Relaxed structures: Ca4Pd2N

One point defect at a time was put into Ca4Pd2N: N vacancy; N interstitial; O interstitial. The perfect cell has 35 atoms. Its lattice was held, and the atoms relaxed.

Ca4Pd2N (I4/mmm), relaxed in r2SCAN:
{"group": "I4/mmm", "cell": {"a": 4.713, "c": 14.693}, "sites": [["Ca", "4c", 0, 0.5, 0], ["Ca", "4e", 0, 0, 0.166], ["N", "2a", 0, 0, 0], ["Pd", "4e", 0, 0, 0.3632]]}

A neutral N vacancy in Ca4Pd2N (I4/mmm), 35-atom cell, relaxed in r2SCAN:
{"group": "I4/m", "cell": {"a": 10.539, "c": 14.693}, "sites": [["Ca", "4c", 0, 0.5, 0], ["Ca", "4e", 0, 0, 0.1922], ["Ca", "8h", 0.101, 0.2043, 0.5], ["Ca", "8h", 0.1021, 0.205, 0], ["Ca", "16i", 0.104, 0.6958, 0.3331], ["N", "8h", 0.102, 0.6981, 0.5], ["Pd", "4e", 0, 0, 0.3777], ["Pd", "16i", 0.0939, 0.7167, 0.1354]]}

A neutral N vacancy in Ca4Pd2N (I4/mmm), 35-atom cell, relaxed in PBEsol:
{"group": "I4/m", "cell": {"a": 10.449, "c": 14.566}, "sites": [["Ca", "4c", 0, 0.5, 0], ["Ca", "4e", 0, 0, 0.1918], ["Ca", "8h", 0.1008, 0.2045, 0.5], ["Ca", "8h", 0.102, 0.2045, 0], ["Ca", "16i", 0.1044, 0.6962, 0.333], ["N", "8h", 0.1025, 0.6981, 0.5], ["Pd", "4e", 0, 0, 0.378], ["Pd", "16i", 0.0937, 0.7164, 0.1347]]}

A neutral N interstitial in Ca4Pd2N (I4/mmm), 35-atom cell, relaxed in r2SCAN:
36
Lattice="-2.3565 7.0695 7.3467 -7.0695 -2.3565 7.3467 7.0695 2.3565 7.3467" pbc="T T T"
Ca -2.622 2.322 4.855
Ca 0.057 2.39 7.066
N -2.319 2.36 7.18
Ca -2.358 4.662 7.336
N -2.326 7.013 7.301
Ca -2.333 0.029 7.375
N 2.411 2.415 7.358
Ca 4.761 2.411 7.418
Ca -4.635 2.124 7.716
Ca 2.43 4.774 7.683
Pd 0.144 0.057 9.31
Pd -0.061 4.609 9.363
Pd -4.738 4.728 9.399
N -3.642 0.317 9.533
Pd 5.48 4.643 9.586
Pd -5.663 -0.048 9.702
Ca -2.177 2.161 9.791
Ca 2.256 2.153 9.75
Ca -2.376 6.843 9.833
Ca -4.385 0.375 12.127
Ca 0.174 4.698 12.277
Ca -4.677 4.653 12.386
Pd 2.367 2.306 12.666
Pd -6.906 2.518 12.717
Pd -2.29 2.477 12.722
Pd -2.337 6.942 12.697
Pd 2.445 7.088 12.692
Ca 0.114 7.1 14.523
Ca -0.006 2.34 14.626
N 0.098 4.742 14.675
Ca -7.054 4.723 14.797
N -4.679 4.744 14.834
Ca -2.303 4.744 14.76
Ca -0.055 4.877 17.172
Ca -4.884 5.277 17.23
Ca -2.257 7.016 19.637

A neutral N interstitial in Ca4Pd2N (I4/mmm), 35-atom cell, relaxed in PBEsol:
36
Lattice="-2.3364 7.0092 7.2831 -7.0092 -2.3364 7.2831 7.0092 2.3364 7.2831" pbc="T T T"
Ca -2.571 2.297 4.815
Ca 0.056 2.367 7.033
N -2.299 2.337 7.123
Ca -2.312 0.027 7.309
N 2.395 2.398 7.306
Ca -2.335 4.621 7.266
Ca 4.727 2.393 7.351
Ca -4.599 2.113 7.63
Ca 2.412 4.734 7.621
Pd 0.136 0.062 9.213
Pd -0.064 4.566 9.267
Pd -4.696 4.685 9.303
N -3.644 0.317 9.444
Pd 5.477 4.605 9.496
Pd -5.632 -0.056 9.613
Ca -2.181 2.149 9.714
Ca 2.245 2.121 9.676
Ca -2.355 6.758 9.752
Ca -4.378 0.377 12.038
Ca 0.165 4.669 12.159
Ca -4.631 4.612 12.275
Pd 2.36 2.282 12.559
Pd -6.842 2.491 12.626
Pd -2.29 2.462 12.623
Pd -2.319 6.899 12.596
Pd 2.429 7.014 12.595
Ca 0.113 7.043 14.395
Ca 0.002 2.322 14.467
N -9.312 4.617 14.503
N 0.096 4.705 14.538
Ca -2.28 4.701 14.646
Ca -6.994 4.689 14.671
N -4.638 4.703 14.716
Ca -0.038 4.856 17.027
Ca -4.857 5.237 17.093
Ca -2.238 6.946 19.449

A neutral O interstitial in Ca4Pd2N (I4/mmm), 35-atom cell, relaxed in r2SCAN:
{"group": "I-4", "cell": {"a": 10.539, "c": 14.693}, "sites": [["Ca", "4e", 0, 0, 0.2621], ["Ca", "4f", 0, 0.5, 0.0848], ["Ca", "8g", 0.0694, 0.1746, 0.9224], ["Ca", "8g", 0.0988, 0.7015, 0.2444], ["Ca", "8g", 0.1033, 0.6977, 0.7393], ["Ca", "8g", 0.1167, 0.2021, 0.5843], ["N", "2c", 0, 0.5, 0.25], ["N", "8g", 0.0953, 0.1976, 0.7509], ["O", "2a", 0, 0, 0], ["Pd", "4f", 0, 0.5, 0.613], ["Pd", "8g", 0.093, 0.206, 0.3888], ["Pd", "8g", 0.1105, 0.2153, 0.1194]]}

A neutral O interstitial in Ca4Pd2N (I4/mmm), 35-atom cell, relaxed in PBEsol:
{"group": "I-4", "cell": {"a": 10.449, "c": 14.566}, "sites": [["Ca", "4e", 0, 0, 0.2601], ["Ca", "4f", 0, 0.5, 0.0845], ["Ca", "8g", 0.0706, 0.1757, 0.923], ["Ca", "8g", 0.0989, 0.7015, 0.2443], ["Ca", "8g", 0.1032, 0.6978, 0.7396], ["Ca", "8g", 0.1151, 0.2012, 0.5842], ["N", "2c", 0, 0.5, 0.25], ["N", "8g", 0.0955, 0.1979, 0.7511], ["O", "2a", 0, 0, 0], ["Pd", "4f", 0, 0.5, 0.6136], ["Pd", "8g", 0.0924, 0.2054, 0.3878], ["Pd", "8g", 0.1109, 0.2149, 0.1204]]}
